Relaxed structures: Ti2O3

In Ti2O3, every Ti atom was replaced by Ru or Ir. Each began in the structure of Ti2O3, and the atoms and the lattice relaxed within its symmetry.

Ti2O3 (R-3c), relaxed in SCAN+rVV10 (VASP):
{"group": "R-3c", "cell": {"a": 5.089, "c": 13.761}, "sites": [["O", "18e", 0, 0.3145, 0.25], ["Ti", "12c", 0, 0, 0.1553]]}

Ru2O3 (R-3c), relaxed in r2SCAN (our DFT code):
{"group": "R-3c", "cell": {"a": 5.258, "c": 13.104}, "sites": [["O", "18e", 0, 0.3217, 0.75], ["Ru", "12c", 0, 0, 0.1573]]}

Ru2O3 (R-3c), relaxed in LDA (VASP):
{"group": "R-3c", "cell": {"a": 5.156, "c": 13.144}, "sites": [["O", "18e", 0, 0.3233, 0.75], ["Ru", "12c", 0, 0, 0.1569]]}

Ru2O3 (R-3c), relaxed in SCAN+rVV10 (VASP):
{"group": "R-3c", "cell": {"a": 5.251, "c": 13.068}, "sites": [["O", "18e", 0, 0.3222, 0.75], ["Ru", "12c", 0, 0, 0.1572]]}

Ru2O3 (R-3c), relaxed in r2SCAN+D3(BJ)-ATM (our DFT code):
{"group": "R-3c", "cell": {"a": 5.25, "c": 13.079}, "sites": [["O", "18e", 0, 0.3219, 0.25], ["Ru", "12c", 0, 0, 0.1572]]}

Ir2O3 (R-3c), relaxed in r2SCAN (our DFT code):
{"group": "R-3c", "cell": {"a": 5.233, "c": 13.91}, "sites": [["Ir", "12c", 0, 0, 0.1497], ["O", "18e", 0, 0.2981, 0.25]]}

Ir2O3 (R-3c), relaxed in PBEsol (our DFT code):
{"group": "R-3c", "cell": {"a": 5.201, "c": 13.868}, "sites": [["Ir", "12c", 0, 0, 0.1495], ["O", "18e", 0, 0.2982, 0.25]]}

Ir2O3 (R-3c), relaxed in LDA (VASP):
{"group": "R-3c", "cell": {"a": 5.19, "c": 13.775}, "sites": [["Ir", "12c", 0, 0, 0.1491], ["O", "18e", 0, 0.298, 0.75]]}

Ir2O3 (R-3c), relaxed in SCAN+rVV10 (VASP):
{"group": "R-3c", "cell": {"a": 5.226, "c": 13.871}, "sites": [["Ir", "12c", 0, 0, 0.1493], ["O", "18e", 0, 0.2978, 0.25]]}

Ir2O3 (R-3c), relaxed in r2SCAN+D3(BJ)-ATM (our DFT code):
{"group": "R-3c", "cell": {"a": 5.226, "c": 13.876}, "sites": [["Ir", "12c", 0, 0, 0.1496], ["O", "18e", 0, 0.2982, 0.75]]}
